Relaxed structures: Ba2LaFeO6

In Ba2LaFeO6, every Ba atom was replaced by Ca or Sr. Each began in the structure of Ba2LaFeO6, and the atoms and the lattice relaxed within its symmetry.

Ba2LaFeO6 (Fm-3m), spin-polarized, not the ground state, relaxed in PBEsol+U (VASP):
{"group": "Fm-3m", "cell": {"a": 8.337}, "sites": [["Ba", "8c", 0.25, 0.25, 0.25], ["Fe", "4a", 0, 0, 0], ["La", "4b", 0, 0, 0.5], ["O", "24e", 0, 0, 0.2246]]}

Ba2LaFeO6 (Fm-3m), spin-polarized, not the ground state, relaxed in SCAN (VASP):
{"group": "Fm-3m", "cell": {"a": 8.371}, "sites": [["Ba", "8c", 0.25, 0.25, 0.25], ["Fe", "4a", 0, 0, 0], ["La", "4b", 0, 0, 0.5], ["O", "24e", 0, 0, 0.2226]]}

Ba2LaFeO6 (Fm-3m), spin-polarized, not the ground state, relaxed in BLYP (SIESTA):
{"group": "Fm-3m", "cell": {"a": 8.569}, "sites": [["Ba", "8c", 0.25, 0.25, 0.25], ["Fe", "4a", 0, 0, 0], ["La", "4b", 0, 0, 0.5], ["O", "24e", 0, 0, 0.2232]]}

Ca2LaFeO6 (Fm-3m), spin-polarized, not the ground state, unstable to distortion according to a learned potential, relaxed in PBEsol (our DFT code):
{"group": "Fm-3m", "cell": {"a": 8.149}, "sites": [["Ca", "8c", 0.25, 0.25, 0.25], ["Fe", "4a", 0, 0, 0], ["La", "4b", 0, 0, 0.5], ["O", "24e", 0, 0, 0.2234]]}

Ca2LaFeO6 (Fm-3m), spin-polarized, not the ground state, unstable to distortion according to a learned potential, relaxed in r2SCAN (our DFT code):
{"group": "Fm-3m", "cell": {"a": 8.187}, "sites": [["Ca", "8c", 0.25, 0.25, 0.25], ["Fe", "4a", 0, 0, 0], ["La", "4b", 0, 0, 0.5], ["O", "24e", 0, 0, 0.2231]]}

Ca2LaFeO6 (Fm-3m), spin-polarized, not the ground state, unstable to distortion according to a learned potential, relaxed in SCAN (VASP):
{"group": "Fm-3m", "cell": {"a": 8.171}, "sites": [["Ca", "8c", 0.25, 0.25, 0.25], ["Fe", "4a", 0, 0, 0], ["La", "4b", 0, 0, 0.5], ["O", "24e", 0, 0, 0.2236]]}

Ca2LaFeO6 (Fm-3m), spin-polarized, not the ground state, unstable to distortion according to a learned potential, relaxed in r2SCANh (VASP):
{"group": "Fm-3m", "cell": {"a": 8.175}, "sites": [["Ca", "8c", 0.25, 0.25, 0.25], ["Fe", "4a", 0, 0, 0], ["La", "4b", 0, 0, 0.5], ["O", "24e", 0, 0, 0.2236]]}

Sr2LaFeO6 (Fm-3m), spin-polarized, not the ground state, unstable to distortion according to a learned potential, relaxed in PBEsol+U (VASP):
{"group": "Fm-3m", "cell": {"a": 8.225}, "sites": [["Fe", "4a", 0, 0, 0], ["La", "4b", 0, 0, 0.5], ["O", "24e", 0, 0, 0.2251], ["Sr", "8c", 0.25, 0.25, 0.25]]}

Sr2LaFeO6 (Fm-3m), spin-polarized, not the ground state, unstable to distortion according to a learned potential, relaxed in SCAN (VASP):
{"group": "Fm-3m", "cell": {"a": 8.249}, "sites": [["Fe", "4a", 0, 0, 0], ["La", "4b", 0, 0, 0.5], ["O", "24e", 0, 0, 0.2234], ["Sr", "8c", 0.25, 0.25, 0.25]]}

Sr2LaFeO6 (Fm-3m), spin-polarized, not the ground state, unstable to distortion according to a learned potential, relaxed in r2SCANh (VASP):
{"group": "Fm-3m", "cell": {"a": 8.255}, "sites": [["Fe", "4a", 0, 0, 0], ["La", "4b", 0, 0, 0.5], ["O", "24e", 0, 0, 0.2234], ["Sr", "8c", 0.25, 0.25, 0.25]]}

Sr2LaFeO6 (Fm-3m), spin-polarized, not the ground state, unstable to distortion according to a learned potential, relaxed in BLYP (SIESTA):
{"group": "Fm-3m", "cell": {"a": 8.424}, "sites": [["Fe", "4a", 0, 0, 0], ["La", "4b", 0, 0, 0.5], ["O", "24e", 0, 0, 0.2238], ["Sr", "8c", 0.25, 0.25, 0.25]]}

Sr2LaFeO6 (Fm-3m), held on the lattice of Ba2LaFeO6, spin-polarized, relaxed in HSE06 (our DFT code):
{"group": "Fm-3m", "cell": {"a": 8.372}, "sites": [["Fe", "4a", 0, 0, 0], ["La", "4b", 0, 0, 0.5], ["O", "24e", 0, 0, 0.2225], ["Sr", "8c", 0.25, 0.25, 0.25]]}

Sr2LaFeO6 (Fm-3m), held on the lattice of Ba2LaFeO6, spin-polarized, relaxed in PBEsol (our DFT code):
{"group": "Fm-3m", "cell": {"a": 8.327}, "sites": [["Fe", "4a", 0, 0, 0], ["La", "4b", 0, 0, 0.5], ["O", "24e", 0, 0, 0.2228], ["Sr", "8c", 0.25, 0.25, 0.25]]}

Sr2LaFeO6 (Fm-3m), held on the lattice of Ba2LaFeO6, spin-polarized, relaxed in r2SCAN (our DFT code):
{"group": "Fm-3m", "cell": {"a": 8.391}, "sites": [["Fe", "4a", 0, 0, 0], ["La", "4b", 0, 0, 0.5], ["O", "24e", 0, 0, 0.2224], ["Sr", "8c", 0.25, 0.25, 0.25]]}

Sr2LaFeO6 (Fm-3m), held on the lattice of Ba2LaFeO6, spin-polarized, relaxed in SCAN (VASP):
{"group": "Fm-3m", "cell": {"a": 8.37}, "sites": [["Fe", "4a", 0, 0, 0], ["La", "4b", 0, 0, 0.5], ["O", "24e", 0, 0, 0.2229], ["Sr", "8c", 0.25, 0.25, 0.25]]}

Sr2LaFeO6 (Fm-3m), held on the lattice of Ba2LaFeO6, spin-polarized, relaxed in r2SCANh (VASP):
{"group": "Fm-3m", "cell": {"a": 8.377}, "sites": [["Fe", "4a", 0, 0, 0], ["La", "4b", 0, 0, 0.5], ["O", "24e", 0, 0, 0.223], ["Sr", "8c", 0.25, 0.25, 0.25]]}
